Crystal record: SrB2CrO6 (P-1)

The starting structure is that of SrB2SnO6 (R-3), with Sn replaced by Cr.

VASP relaxed the atoms and the lattice in PBE+U, with PBE PAW potentials (B, O, Cr_pv, Sr_sv), a 520 eV cutoff, Gaussian smearing of 0.05 eV, U = 3.7 eV on Cr d and 6×6×6 k-points along the computed cell's own vectors. r2SCAN was run once at that geometry, with no U, from the same starting spins. Its potential for Cr has the 3p shell in the core. The spins are collinear and spin–orbit coupling is left out, so no moment has an orbital part. An atom's moment is the part within a sphere round it, so the atoms' moments needn't add up to the cell's. In a test, such moments on V to Ni lay typically 0.2 to 0.4 μB from measured ordered moments. In a test, a search of spin orders like the one below ended with antiparallel spins for three in four known antiferromagnets, and with parallel ones for seven in eight ferromagnets.

Computing times, on virtual CPUs of a shared server
Method | k-points | Work | Runs | Total CPU time
PBE+U (VASP) | 6×6×6 | 1 cell of 10 atoms, relaxed | 20 | 4.6 h
r2SCAN (VASP) | 6×6×6 | 1 cell of 10 atoms, fixed geometry | 1 | 30 min
A total includes any relaxation, mostly from another method's geometry, and further runs for band edges, spin states, other properties or references, whose cells and meshes can differ.

The PBE+U formation energy is against the pure elements, each relaxed by the same method but with no U on Cr. It includes the fitted corrections of Wang et al. (2021) that the Materials Project uses: −0.687 eV for each O and −1.999 eV for each Cr. In a test on known compounds, such values lay typically 0.05 eV per atom from measured enthalpies, and over 0.18 in one case of ten. It doesn't show whether the crystal is stable against other compounds.

Net spin moment of the 10-atom cell: PBE+U gives 2.00 μB, r2SCAN gives 2.00 μB
Formation energy: PBE+U gives −2.760 eV/atom
Volume: PBE+U gives 11.40 Å³ per atom

In PBE+U the state given has parallel spins, and a gap at the computed k-points. Its spins started with sizes of 4 μB on Cr. The crystal was first relaxed from a start with parallel spins, and two other patterns of signs were then tried at that geometry. The first state was taken further. The nearest other had antiparallel spins that cancel, and lay 15 meV per atom of Cr above it. An order that wasn't tried may lie lower. While the symmetry was kept, the lowest of these states had partly filled d levels and no gap. So it was relaxed again with no symmetry, which lets the d orbitals fill otherwise. That lowered it by 16 meV per atom, and gave the structure and values here. The orders weren't compared again. Any distortions of under 0.02 Å were then averaged out. The crystal started in the space group R-3 and ended in P-1. That change may belong to this one state at 0 K, and need not be seen in a sample.

The crystal is triclinic, P-1 (No. 2), with a = 4.833 Å, b = 4.900 Å, c = 6.147 Å, α = 66.9°, β = 68.3°, γ = 60.9°. These and the sites are of the conventional cell, and the computed one has 10 atoms.

Element | Site | Position | Spin moment in PBE+U (μB) | Spin moment in r2SCAN (μB)
B | 2i | 0.2307, 0.2260, 0.8068 | 0.01 | 0.01
O | 2i | 0.7004, 0.5228, 0.2017 | −0.08 | −0.09
O | 2i | 0.0780, 0.7025, 0.2041 | −0.02 | −0.01
O | 2i | 0.5184, 0.0666, 0.2156 | −0.02 | −0.01
Cr | 1e | 1/2, 1/2, 0 | 2.19 | 2.15
Sr | 1b | 0, 0, 1/2 | 0.00 | 0.00